Relaxed structures from a DFT study of interstitial B in HfSiO4 (I41/amd)

They can include metastable forms and reference structures, such as a clean host or a free molecule. Learned potentials proposed many of the starting structures, and made any amorphous part.

A periodic cell (BHf42O168Si42, charge +2, atomic moments summing to 0.7 μB), relaxed in r2SCAN:
253
Lattice="-13.1625 0 5.9708 -6.5812 -13.1625 0 3.2906 3.2906 14.927" pbc="T T T"
O -4.507 -8.257 0.346
Si -3.286 -4.935 0.741
O -6.573 -10.347 1.141
O -6.335 -12.804 1.164
O -9.867 -12.744 1.825
O -3.29 -6.152 1.822
O -3.277 -3.714 1.818
Si -6.578 -4.93 2.24
Hf -3.32 -1.644 2.24
Si -6.496 -11.422 2.347
O -7.792 -8.231 2.648
O -1.174 -1.638 2.592
O -5.364 -8.235 2.675
O -5.367 -1.644 2.658
O -7.776 -11.553 3.312
O -11.95 -11.524 3.325
O -7.795 -4.928 3.32
O -5.36 -4.914 3.317
O -5.36 -11.082 3.491
Hf -9.88 -11.513 3.726
Si -6.592 -8.202 3.748
Hf -9.865 -4.948 3.723
Hf -3.293 -4.92 3.729
Si -6.588 -1.642 3.731
O -9.867 -9.448 4.147
O -9.873 -7.017 4.144
O -3.296 -6.98 4.145
O -9.857 -2.872 4.143
O -3.265 -2.846 4.13
O -3.264 -0.427 4.135
O -13.183 -9.465 4.816
O -13.173 -7.04 4.81
O -6.579 -6.974 4.809
O -6.587 -2.851 4.818
O -6.581 -0.432 4.819
O -0.007 -0.362 4.81
O -6.671 -9.378 4.875
Hf -13.166 -11.527 5.241
Si -9.88 -8.231 5.228
Hf -13.163 -4.999 5.197
Hf -6.577 -4.924 5.226
Si -9.896 -1.666 5.226
Si -3.265 -1.638 5.22
Hf -6.602 -11.441 5.291
O -11.101 -11.528 5.637
O -8.672 -11.503 5.636
O -17.705 -11.426 5.579
O -11.097 -4.954 5.639
O -8.658 -4.944 5.639
O -4.502 -4.909 5.635
O -2.068 -4.912 5.63
O -15.269 -11.621 5.714
O -15.249 -8.246 6.317
O -11.104 -8.241 6.3
O -8.677 -8.207 6.324
O -4.517 -8.21 6.307
O -11.12 -1.753 6.3
O -8.676 -1.624 6.328
O -4.484 -1.641 6.294
O -2.041 -1.644 6.288
Hf -13.254 -1.779 6.582
Si -16.541 -11.478 6.687
Si -9.887 -11.519 6.719
Hf -13.168 -8.247 6.724
Hf -6.602 -8.192 6.732
Si -9.876 -4.98 6.706
Si -3.284 -4.918 6.714
Hf -6.532 -1.644 6.698
O -13.186 -10.315 7.136
O -13.17 -6.167 7.121
O -6.583 -6.13 7.131
O -13.138 -3.733 7.138
O -6.589 -3.699 7.137
O -6.578 0.415 7.141
O -0.003 0.446 7.143
O -6.593 -10.284 7.154
O -10.392 0.353 7.697
O -16.453 -10.364 7.843
O -9.887 -10.307 7.801
O -9.882 -6.169 7.807
O -3.292 -6.134 7.792
O -9.87 -3.756 7.797
O -3.281 -3.703 7.794
O -3.293 0.427 7.796
B -11.796 0.044 8.045
Si -13.185 -11.528 8.218
Si -6.589 -11.507 8.229
Hf -16.453 -8.205 8.213
Hf -9.882 -8.242 8.213
Hf -3.298 -8.207 8.213
Si -13.158 -4.965 8.211
Si -6.581 -4.919 8.215
Hf -9.733 -1.787 8.204
Hf -3.267 -1.641 8.215
O -14.387 -8.226 8.625
O -11.957 -8.236 8.624
O -7.808 -8.216 8.63
O -5.374 -8.211 8.625
O -7.762 -1.638 8.625
O -5.342 -1.642 8.615
O -1.199 -1.64 8.617
O -11.907 -1.322 8.6
O -14.433 -11.566 9.265
O -11.976 -11.511 9.303
O -14.373 -4.934 9.285
O -11.936 -4.945 9.279
O -7.803 -4.923 9.289
O -5.365 -4.924 9.292
O -1.227 1.649 9.3
O 1.214 1.65 9.294
Si -13.171 -8.228 9.707
Si -6.589 -8.219 9.706
Hf -9.866 -4.98 9.724
Hf -3.287 -4.922 9.695
Si -13.207 -1.564 9.713
Si -6.536 -1.64 9.713
Si 0.014 -1.644 9.703
Hf -3.302 1.644 9.704
Hf -16.445 -11.416 9.834
O -16.401 -9.393 10.146
O -9.881 -9.45 10.119
O -9.879 -7.022 10.124
O -3.3 -6.998 10.104
O -3.279 -2.853 10.113
O -9.883 -2.839 10.088
O -9.842 -0.398 10.068
O -3.286 -0.425 10.116
O -13.086 -2.823 10.707
O -13.186 -9.446 10.784
O -6.587 -9.437 10.784
O -13.163 -7.005 10.78
O -6.59 -7.004 10.788
O -6.57 -2.859 10.78
O -6.565 -0.421 10.781
O 0.01 -0.429 10.781
Si -16.451 -8.171 11.218
Si -9.881 -8.239 11.203
Si -3.307 -8.218 11.173
Hf -13.159 -4.935 11.184
Hf -6.573 -4.935 11.2
Si -9.86 -1.607 11.174
Si -3.285 -1.641 11.197
Hf -6.563 1.648 11.211
Hf -0.019 1.646 11.189
O -15.236 -11.487 11.633
O -11.082 -4.933 11.599
O -8.656 -4.938 11.605
O -4.503 -4.921 11.605
O -2.069 -4.935 11.606
O -4.512 1.648 11.612
O -2.085 1.647 11.609
O 2.058 1.649 11.594
O -17.659 -11.518 11.663
O -11.079 -1.602 12.25
O -15.239 -8.186 12.294
O -11.096 -8.231 12.281
O -8.663 -8.23 12.281
O -4.515 -8.21 12.268
O -8.647 -1.631 12.254
O -4.503 -1.645 12.275
O -2.071 -1.644 12.278
Hf -13.164 -8.217 12.697
Hf -6.602 -8.226 12.682
Si -9.87 -4.936 12.689
Si -3.287 -4.917 12.682
Hf -0.003 -1.653 12.684
Hf -13.139 -1.623 12.699
Hf -6.572 -1.647 12.691
Si -3.295 1.649 12.693
Si -9.858 1.653 12.735
O -13.162 -10.297 13.106
O -6.603 -10.3 13.094
O -6.572 -6.159 13.108
O -13.159 -6.137 13.09
O -13.152 -3.704 13.072
O -6.582 -3.724 13.1
O -6.586 0.433 13.101
O -0.019 0.424 13.093
O -16.447 -10.287 13.791
O -9.878 -10.299 13.774
O -9.873 -6.152 13.77
O -3.302 -6.141 13.759
O -9.871 -3.713 13.756
O -3.281 -3.716 13.778
O -9.848 0.429 13.792
O -3.296 0.431 13.769
Hf -3.308 -8.184 14.106
Hf -9.874 -8.226 14.191
Si -13.159 -4.918 14.168
Si -6.579 -4.939 14.184
Hf -9.858 -1.65 14.179
Hf -3.287 -1.64 14.182
Si -6.586 1.648 14.185
Si -0.047 1.643 14.161
O -5.333 -8.272 14.618
O -14.383 -8.223 14.598
O -11.949 -8.225 14.596
O -7.784 -8.224 14.594
O -7.793 -1.651 14.587
O -11.936 -1.644 14.584
O -5.361 -1.648 14.593
O -1.211 -1.645 14.592
O -14.375 -4.92 15.25
O 1.184 1.639 15.232
O -11.945 -4.923 15.251
O -7.795 -4.939 15.264
O -5.361 -4.942 15.263
O -7.799 1.648 15.268
O -5.372 1.643 15.267
O -1.234 1.647 15.266
Si -13.166 -8.228 15.673
Si -6.571 -8.234 15.676
Hf -9.872 -4.942 15.67
Hf -3.296 -4.924 15.682
Si -6.578 -1.651 15.671
Hf -9.875 1.644 15.68
Hf -3.307 1.647 15.672
O -16.468 -9.441 16.085
O -9.882 -9.444 16.095
O -9.881 -7.015 16.095
O -9.864 -2.869 16.077
O -3.282 -2.863 16.094
O -9.872 -0.436 16.092
O -3.293 -0.426 16.085
O -13.165 -9.443 16.761
O -13.164 -7.013 16.756
O -6.568 -7.019 16.758
O -13.156 -2.861 16.752
O -6.577 -2.866 16.753
O -6.588 -0.435 16.753
Si -9.88 -8.23 17.177
Hf -13.16 -4.935 17.158
Hf -6.585 -4.94 17.167
Si -9.87 -1.659 17.161
Hf -6.584 1.636 17.164
O -8.656 -4.954 17.583
O -11.09 -4.947 17.572
O -8.66 1.635 17.577
O -4.515 1.653 17.585
O -15.254 -8.224 18.224
O -11.086 -1.675 18.243
O -8.657 -1.664 18.248
O -11.093 -8.235 18.273
Hf -13.17 -8.232 18.634
Si -9.889 1.642 18.628
Si -9.878 -4.965 18.654
O -13.144 -6.167 19.076
O -13.167 -3.728 19.077
O -6.626 2.858 19.094
O -9.919 0.403 19.7
O -9.894 2.841 19.732
Si -13.166 -4.947 20.152
O -11.935 -1.643 20.565

A periodic cell (BHf16O64Si16, charge +3), relaxed in r2SCAN:
97
Lattice="6.5812 -6.5812 5.9708 6.5812 6.5812 5.9708 -6.5812 -6.5812 5.9708" pbc="T T T"
O 1.248 -1.665 2.656
O -1.182 -1.62 2.652
Si 0.046 -1.645 3.743
Hf 3.315 1.635 3.706
O 3.339 -0.452 4.141
O 3.334 -2.889 4.158
O -0.002 -2.855 4.824
O 0.036 -0.415 4.802
Hf -0.006 -4.928 5.194
Si 3.304 -1.671 5.225
O -4.499 -4.928 5.641
O -2.071 -4.899 5.625
O 2.103 1.596 5.618
O 4.523 1.616 5.64
O 4.491 -5.064 5.734
O 2.052 -4.946 5.659
O 2.083 -1.665 6.301
O 4.51 -1.689 6.317
Si 3.235 -4.981 6.748
Si -3.278 -4.922 6.716
Hf 6.577 -1.665 6.746
Hf 0.002 -1.627 6.706
Si 3.303 1.544 6.693
Hf 6.659 4.941 6.693
O -0.049 -6.173 7.079
O 6.616 -6.176 7.139
O 6.577 -3.739 7.117
O 6.57 2.868 7.137
O 0.057 -3.722 7.168
O 6.599 0.431 7.153
O 3.029 -6.295 7.845
O -3.24 -6.141 7.8
O -3.251 -3.703 7.784
O 3.306 0.373 7.794
O 3.295 2.759 7.778
O 3.293 -3.811 7.873
Hf 3.491 -8.48 8.069
Hf -3.266 -8.231 8.235
Si -0.043 -4.978 8.16
Si 6.627 -4.948 8.199
Hf 3.289 -1.639 8.186
Si 6.589 1.651 8.226
O -1.133 -8.247 8.581
O -1.208 -1.653 8.596
O 5.361 -1.673 8.622
O 7.804 -1.674 8.608
O 1.229 -1.641 8.607
O 1.315 -7.837 8.727
B 2.018 -6.586 8.951
O 1.313 -5.334 9.184
O 5.398 -4.975 9.289
O -1.134 -4.925 9.331
O 7.829 -4.928 9.286
O 5.361 1.661 9.289
O 7.801 1.66 9.303
Si 0.011 -1.665 9.683
Si 6.589 -1.664 9.682
Hf 3.288 1.625 9.73
Hf 9.874 1.627 9.718
Si -0.042 -8.197 9.751
Hf 3.488 -4.695 9.847
O 3.29 -9.365 10.04
O 3.036 -6.88 10.062
O 9.89 -2.891 10.094
O 3.292 -2.771 10.134
O 9.857 -0.452 10.114
O 3.309 -0.384 10.118
O 0.057 -9.451 10.744
O 0.084 -2.912 10.736
O -0.049 -7.001 10.832
O 6.571 -2.878 10.774
O 0.007 -0.463 10.786
O 6.6 -0.446 10.759
Hf 0.002 -11.546 11.202
Si 3.237 -8.192 11.163
Hf 6.656 -4.95 11.218
Si 9.875 -1.684 11.165
Si 3.302 -1.556 11.219
Hf -0.024 -4.937 11.288
O 2.107 -4.862 11.588
O 4.545 -4.882 11.646
O 4.492 -8.114 12.178
O 11.126 -1.709 12.237
O 2.053 -8.225 12.251
O 8.69 -1.733 12.294
O 2.103 -1.606 12.294
O 4.523 -1.63 12.272
Hf 6.555 -1.658 12.596
Si 3.292 -4.91 12.716
O 6.589 -6.128 13.097
O 6.668 -3.681 13.147
O 3.276 -6.14 13.766
O 3.305 -3.704 13.789
Hf 3.294 -8.216 14.163
Si 6.592 -4.926 14.201
O 7.813 -4.951 15.274
O 5.372 -4.941 15.287

A periodic cell (BHf16O64Si16, charge +1), relaxed in r2SCAN:
97
Lattice="6.5812 -6.5812 5.9708 6.5812 6.5812 5.9708 -6.5812 -6.5812 5.9708" pbc="T T T"
O 1.231 -1.666 2.636
O -1.197 -1.626 2.669
Hf 3.403 1.421 3.471
Si 0.027 -1.649 3.727
O 3.3 -2.918 4.145
O 3.263 -0.494 4.127
O 0.014 -2.865 4.801
O 0.029 -0.43 4.814
Hf 0.018 -4.937 5.194
Si 3.291 -1.702 5.222
O -2.049 -4.999 5.519
O -4.5 -5 5.568
O 4.516 -4.957 5.625
O 4.526 1.616 5.578
O 2.148 2.097 5.588
O 2.096 -4.968 5.664
O 2.071 -1.651 6.289
O 4.5 -1.637 6.307
Si -3.252 -5.007 6.586
Si 3.327 -4.907 6.735
Hf 6.577 -1.655 6.719
Hf 0.008 -1.647 6.712
Si 3.391 1.749 6.707
Hf 6.553 4.941 6.705
O 6.576 -6.16 7.116
O -0.1 -6.116 7.125
O 0.037 -3.702 7.105
O 6.639 -3.733 7.144
O 6.6 0.429 7.109
O 6.59 2.861 7.111
O -3.188 -3.786 7.612
O -3.229 -6.241 7.67
O 3.224 0.492 7.707
O 3.295 -3.66 7.773
O 3.362 2.946 7.789
O 3.455 -6.042 7.9
Hf -3.31 -8.331 8.166
Si 6.62 -4.96 8.21
Si 0.044 -4.908 8.183
Hf 3.279 -1.619 8.192
Si 6.607 1.642 8.189
Hf 3.3 -8.126 8.312
O -1.241 -8.221 8.627
O -1.244 -1.675 8.621
O 5.37 -1.675 8.647
O 1.196 -1.633 8.611
O 7.798 -1.589 8.572
O 1.194 -8.295 8.7
O 5.374 1.636 9.235
O 7.836 -5.096 9.275
O -1.164 -4.925 9.264
O 1.255 -4.939 9.262
O 5.421 -4.858 9.323
O 7.816 1.63 9.285
Si -0.04 -8.251 9.734
Hf 3.316 -4.892 9.701
Si -0.023 -1.65 9.694
Si 6.62 -1.622 9.685
Hf 9.888 1.582 9.709
Hf 3.297 1.665 9.652
O 9.611 -3.202 9.755
O 3.31 -9.441 10.132
O 3.277 -2.848 10.086
O 9.832 -0.534 10.12
O 3.287 -0.423 10.066
O 3.298 -6.991 10.151
O -0.068 -9.46 10.813
O -0.02 -7.015 10.784
O -0.029 -2.866 10.775
O 6.876 -2.858 10.753
O -0.014 -0.435 10.772
O 6.581 -0.438 10.786
B 8.996 -3.154 10.95
Hf 0.009 -11.532 11.186
Si 3.299 -8.231 11.206
Hf 6.533 -4.961 11.178
Hf 0.031 -4.943 11.187
Si 3.287 -1.635 11.163
Si 9.673 -1.439 11.467
O 2.091 -4.948 11.602
O 4.519 -4.933 11.609
O 2.076 -1.662 12.25
O 4.524 -1.697 12.222
O 2.074 -8.249 12.264
O 4.524 -8.205 12.266
O 11.042 -1.536 12.347
O 8.592 -1.033 12.597
Si 3.294 -4.983 12.687
Hf 6.568 -1.584 12.756
O 6.646 -6.116 13.056
O 6.563 -3.693 13.071
O 3.305 -6.198 13.763
O 3.297 -3.771 13.766
Hf 3.283 -8.283 14.129
Si 6.59 -4.909 14.157
O 5.369 -4.966 15.232
O 7.802 -4.887 15.231

A periodic cell (BHf16O64Si16, charge -1), relaxed in r2SCAN:
97
Lattice="6.5812 -6.5812 5.9708 6.5812 6.5812 5.9708 -6.5812 -6.5812 5.9708" pbc="T T T"
O -1.207 -1.647 2.661
O 1.214 -1.589 2.662
Si 0.004 -1.635 3.738
Hf 3.326 1.66 3.741
O 3.295 -2.844 4.16
O 3.32 -0.409 4.173
O 0.035 -2.855 4.819
O -0.013 -0.425 4.814
Si 3.311 -1.621 5.242
Hf -0.007 -4.92 5.254
O 2.152 1.659 5.614
O 4.582 1.662 5.631
O -4.489 -4.921 5.663
O -2.051 -4.919 5.666
O 2.029 -4.922 5.843
O 4.481 -4.922 5.861
O 2.095 -1.661 6.32
O 4.527 -1.662 6.318
Si -3.286 -4.921 6.742
Hf 0.013 -1.625 6.715
Hf 6.604 -1.633 6.727
Si 3.369 1.661 6.699
Hf 6.603 4.955 6.729
Si 3.257 -4.921 6.914
O 6.631 0.442 7.144
O 6.631 2.881 7.146
O -0.012 -6.144 7.157
O 6.567 -6.138 7.172
O -0.009 -3.695 7.157
O 6.564 -3.702 7.173
O -3.261 -6.13 7.825
O -3.26 -3.714 7.827
O 3.375 0.439 7.768
O 3.371 2.884 7.766
O 3.279 -6.157 7.928
O 3.278 -3.683 7.927
Hf -3.317 -8.232 8.177
Hf 3.307 -8.227 8.247
Si 0.01 -4.92 8.225
Si 6.579 -4.92 8.246
Hf 3.307 -1.613 8.245
Si 6.682 1.661 8.224
O -1.212 -8.29 8.612
O 1.226 -8.234 8.645
O 7.795 -1.67 8.633
O -1.212 -1.554 8.611
O 1.226 -1.604 8.646
O 5.375 -1.611 8.631
O -1.191 -4.92 9.308
O 1.23 -4.92 9.291
O 5.374 -4.921 9.333
O 7.808 -4.92 9.306
O 5.449 1.661 9.295
O 7.855 1.659 9.357
Si -0.006 -8.244 9.706
Si -0.006 -1.597 9.706
Si 6.585 -1.624 9.709
Hf 3.412 1.662 9.716
Hf 3.3 -4.92 9.842
O 3.371 -9.444 10.093
O 9.898 -2.85 10.144
O 3.371 -0.395 10.096
O 9.876 -0.414 10.127
Hf 9.859 1.664 10.078
O 3.284 -7.024 10.177
O 3.288 -2.815 10.172
O -0.043 -9.473 10.768
O 0.004 -7.025 10.786
O 0.002 -2.815 10.786
O 6.567 -2.835 10.784
O -0.045 -0.367 10.768
O 6.614 -0.406 10.79
Si 3.291 -8.263 11.215
Hf 0.077 -4.92 11.198
Hf 6.611 -4.921 11.191
Si 3.292 -1.579 11.214
Si 9.891 -1.635 11.21
Hf -0.011 -11.501 11.278
O 2.105 -4.915 11.562
O 4.537 -4.919 11.673
O 2.032 -8.469 12.21
O 2.033 -1.384 12.211
O 4.524 -8.276 12.274
O 4.522 -1.57 12.276
O 8.676 -1.593 12.29
O 11.107 -1.596 12.288
Hf 6.595 -1.634 12.687
Si 3.302 -4.924 12.805
O 6.822 -6.145 13.029
O 6.829 -3.693 13.026
O 2.91 -6.401 13.402
O 2.919 -3.453 13.424
Hf 3.265 -8.194 14.145
Si 6.924 -4.918 14.102
O 4.336 -4.941 14.316
B 5.372 -4.916 15.148
O 8.039 -4.923 15.245

A periodic cell (BHf16O64Si16, charge -1), relaxed in r2SCAN:
97
Lattice="6.5812 -6.5812 5.9708 6.5812 6.5812 5.9708 -6.5812 -6.5812 5.9708" pbc="T T T"
O -1.232 -1.67 2.635
O 1.198 -1.647 2.664
Si -0.027 -1.665 3.721
Hf 3.35 1.645 3.741
O 3.252 -2.883 4.122
O 3.328 -0.452 4.147
O -0.031 -2.87 4.819
O -0.035 -0.442 4.774
Si 3.297 -1.684 5.214
Hf -0.01 -4.934 5.265
O -4.476 -4.935 5.645
O 2.184 1.64 5.552
O 4.583 1.645 5.644
O -2.052 -4.934 5.663
O 2.135 -4.934 5.655
O 4.723 -4.924 6.174
O 2.079 -1.698 6.286
O 4.508 -1.696 6.3
Si -3.275 -4.934 6.734
Hf 6.587 -1.653 6.714
Hf 0.019 -1.635 6.699
Si 3.345 1.645 6.694
Hf 6.588 4.944 6.715
Si 3.29 -4.933 6.816
O 6.566 0.426 7.122
O 6.565 2.866 7.123
O 0.028 -6.154 7.152
O 6.719 -6.181 7.196
O 0.028 -3.715 7.154
O 6.725 -3.687 7.197
O -3.264 -6.151 7.811
O -3.265 -3.719 7.811
O 3.276 0.424 7.767
O 3.277 2.869 7.765
O 3.173 -6.161 7.885
O 3.168 -3.707 7.887
Hf -3.326 -8.232 8.213
Hf 3.281 -8.211 8.214
Si 0.034 -4.935 8.231
Si 6.611 -4.934 8.222
Hf 3.28 -1.657 8.215
Si 6.477 1.646 8.188
O -1.209 -8.341 8.608
O 1.217 -8.246 8.634
O 1.216 -1.622 8.633
O 5.349 -1.618 8.606
O 7.778 -1.636 8.631
O -1.21 -1.533 8.612
O -1.188 -4.936 9.292
O 1.224 -4.937 9.335
O 5.379 -4.934 9.276
O 7.83 -4.937 9.304
O 5.265 1.647 9.256
O 7.613 1.644 9.344
Hf 9.625 1.646 9.566
Si -0.003 -8.264 9.708
Si -0.002 -1.609 9.709
Si 6.555 -1.622 9.69
Hf 3.261 1.647 9.713
Hf 3.299 -4.934 9.786
O 3.31 -9.452 10.117
O 3.311 -7.027 10.142
O 3.307 -2.84 10.142
O 9.906 -2.841 10.12
O 3.311 -0.416 10.117
O 9.822 -0.411 10.092
O 6.548 -2.846 10.74
O -0.001 -9.461 10.806
O -0.002 -7.027 10.769
O -0.001 -2.848 10.769
O 0.006 -0.415 10.811
O 6.549 -0.418 10.79
Hf 6.664 -4.934 11.12
Si 3.295 -8.243 11.207
Hf 0.098 -4.936 11.208
Si 3.294 -1.624 11.207
Si 9.877 -1.607 11.185
Hf -0.01 -11.519 11.321
O 2.18 -4.936 11.612
O 4.591 -4.929 11.647
O 2.062 -8.309 12.256
O 4.507 -8.206 12.295
O 4.506 -1.666 12.294
O 2.062 -1.555 12.257
O 8.661 -1.588 12.261
O 11.091 -1.591 12.268
Hf 6.601 -1.652 12.667
Si 3.436 -4.928 12.833
O 6.947 -6.181 12.936
O 6.965 -3.683 12.927
O 2.915 -6.246 13.694
O 2.891 -3.619 13.692
Si 6.853 -4.926 13.965
Hf 3.256 -8.219 14.185
B 5.062 -4.921 14.482
O 7.791 -4.935 15.28
O 5.062 -4.964 15.832

A periodic cell (BHf16O64Si16, charge +3), relaxed in HSE06:
97
Lattice="6.5812 -6.5812 5.9708 6.5812 6.5812 5.9708 -6.5812 -6.5812 5.9708" pbc="T T T"
B 1.47 0.174 2.237
O -1.122 -1.641 2.593
O 1.311 -1.193 2.756
Si -0.028 -1.573 3.768
Hf 3.394 1.703 3.838
O 3.296 -2.847 4.133
O 3.393 -0.408 4.113
O 0.09 -2.836 4.746
O -0.094 -0.391 4.85
Hf 0.006 -4.945 5.221
Si 3.311 -1.615 5.212
O 2.099 -4.944 5.632
O -4.546 -4.843 5.596
O 2.074 1.643 5.612
O -2.101 -5.027 5.7
O 4.549 -4.993 5.684
O 4.512 1.689 5.664
O 2.08 -1.597 6.271
O 4.512 -1.642 6.3
Hf 6.524 4.83 6.607
Si -3.364 -4.909 6.677
Si 3.299 -4.943 6.725
Hf 0.01 -1.647 6.733
Hf 6.579 -1.602 6.714
Si 3.27 1.652 6.728
O 0.021 -6.149 7.121
O -0.006 -3.724 7.104
O 6.538 -3.72 7.096
O 6.563 0.449 7.128
O 6.627 2.87 7.162
O 6.882 -6.191 7.292
O -3.745 -6.249 7.689
O 3.312 -6.147 7.815
O 3.287 -3.723 7.792
O 3.285 0.439 7.799
O 3.281 2.866 7.792
O -3.296 -3.816 7.852
Hf -3.146 -8.374 8.206
Hf 3.3 -8.228 8.225
Si 0.005 -4.932 8.187
Si 6.472 -4.828 8.207
Hf 3.291 -1.646 8.21
Si 6.576 1.639 8.229
O -1.167 -8.199 8.602
O 1.242 -8.215 8.619
O 7.792 -1.669 8.602
O -1.223 -1.638 8.624
O 1.205 -1.642 8.616
O 5.367 -1.644 8.624
O 7.835 -5.239 9.123
O -1.225 -4.983 9.254
O 1.194 -4.919 9.288
O 5.364 -4.894 9.319
O 7.794 1.623 9.295
O 5.368 1.65 9.311
Si 0.041 -8.2 9.695
Hf 3.247 -4.933 9.705
Si 6.586 -1.655 9.691
Si -0.008 -1.626 9.687
Hf 3.292 1.633 9.683
Hf 9.851 1.606 9.721
O 3.343 -9.448 10.103
O 3.326 -7.022 10.123
O 3.286 -2.868 10.116
O 9.857 -2.854 10.129
O 3.241 -0.436 10.146
O 9.865 -0.439 10.107
O 6.637 -2.906 10.731
O -0.008 -9.416 10.757
O 0.018 -6.998 10.776
O -0.046 -2.868 10.751
O 6.588 -0.455 10.783
O 0 -0.431 10.803
Hf -0.008 -11.457 11.087
Si 3.308 -8.245 11.193
Hf 0.02 -4.956 11.195
Si 3.259 -1.667 11.204
Si 9.856 -1.63 11.194
Hf 6.518 -4.929 11.3
O 2.06 -4.955 11.61
O 4.48 -4.93 11.63
O 2.084 -8.263 12.262
O 4.511 -8.28 12.283
O 2.051 -1.749 12.301
O 4.492 -1.651 12.283
O 8.664 -1.639 12.281
O 11.08 -1.631 12.258
Si 3.263 -4.979 12.691
Hf 6.618 -1.627 12.662
O 6.56 -6.136 13.118
O 6.553 -3.708 13.102
O 3.277 -6.181 13.767
O 3.262 -3.77 13.784
Hf 3.29 -8.237 14.161
Si 6.563 -4.919 14.179
O 7.78 -4.916 15.239
O 5.353 -4.909 15.257

A periodic cell (BHf16O64Si16, charge +2, net moment 1 μB), relaxed in HSE06:
97
Lattice="6.5812 -6.5812 5.9708 6.5812 6.5812 5.9708 -6.5812 -6.5812 5.9708" pbc="T T T"
B 1.374 0.052 2.066
O -1.155 -1.634 2.592
O 1.264 -1.305 2.628
Si -0.032 -1.553 3.737
Hf 3.304 1.727 3.848
O 3.292 -2.839 4.121
O 3.33 -0.406 4.096
O 0.082 -2.806 4.736
O -0.006 -0.36 4.806
Hf 0.014 -4.912 5.22
Si 3.308 -1.608 5.201
O 2.099 -4.917 5.625
O -4.528 -4.838 5.575
O -2.099 -5.028 5.701
O 4.535 -4.98 5.654
O 2.098 1.643 5.687
O 4.521 1.673 5.655
O 2.094 -1.6 6.276
O 4.519 -1.639 6.279
Hf 6.505 4.809 6.575
Si -3.367 -4.902 6.677
Si 3.305 -4.935 6.715
Hf 6.586 -1.652 6.726
Hf 0.018 -1.614 6.707
Si 3.317 1.65 6.751
O 6.843 -6.219 7.131
O 0.021 -6.127 7.117
O 6.592 -3.774 7.107
O -0.01 -3.703 7.102
O 6.578 0.427 7.131
O 6.607 2.851 7.137
O -3.809 -6.225 7.691
O 3.289 -6.146 7.794
O -3.274 -3.795 7.831
O 3.306 -3.72 7.785
O 3.331 0.436 7.816
O 3.321 2.873 7.805
Hf -3.159 -8.362 8.197
Hf 3.291 -8.219 8.22
Si -0.011 -4.913 8.191
Hf 3.298 -1.647 8.202
Si 6.584 1.63 8.218
Si 6.679 -4.842 8.313
O -1.18 -8.195 8.618
O 1.235 -8.222 8.62
O 1.215 -1.653 8.602
O 7.795 -1.658 8.632
O -1.218 -1.628 8.59
O 5.374 -1.638 8.611
O -1.25 -4.987 9.244
O 5.399 -4.977 9.27
O 1.195 -4.913 9.28
O 5.381 1.663 9.308
O 7.809 1.658 9.275
O 7.806 -4.491 9.453
Si 0.037 -8.219 9.701
Hf 3.295 -4.933 9.684
Si -0.009 -1.643 9.657
Si 6.573 -1.614 9.703
Hf 3.299 1.641 9.688
Hf 9.867 1.622 9.706
O 3.335 -9.441 10.107
O 3.306 -7.018 10.111
O 3.317 -2.863 10.107
O 9.931 -2.823 10.127
O 3.249 -0.434 10.133
O 9.854 -0.418 10.1
O -0.059 -2.882 10.724
O -0.005 -9.436 10.765
O 0.025 -7.018 10.781
O 6.483 -2.782 10.83
O -0.01 -0.449 10.76
O 6.599 -0.387 10.765
Hf -0.004 -11.486 11.12
Si 3.304 -8.234 11.188
Hf 0.02 -4.977 11.174
Hf 6.57 -4.855 11.247
Si 3.266 -1.66 11.191
Si 9.854 -1.609 11.188
O 2.071 -4.948 11.598
O 4.496 -4.928 11.596
O 2.091 -8.26 12.271
O 4.52 -8.246 12.257
O 2.045 -1.755 12.262
O 4.471 -1.591 12.299
O 8.653 -1.641 12.264
O 11.068 -1.605 12.26
Si 3.286 -4.972 12.666
Hf 6.599 -1.603 12.667
O 6.576 -6.127 13.1
O 6.565 -3.689 13.112
O 3.292 -6.17 13.751
O 3.292 -3.758 13.759
Hf 3.293 -8.23 14.161
Si 6.577 -4.917 14.17
O 5.364 -4.913 15.25
O 7.794 -4.926 15.235
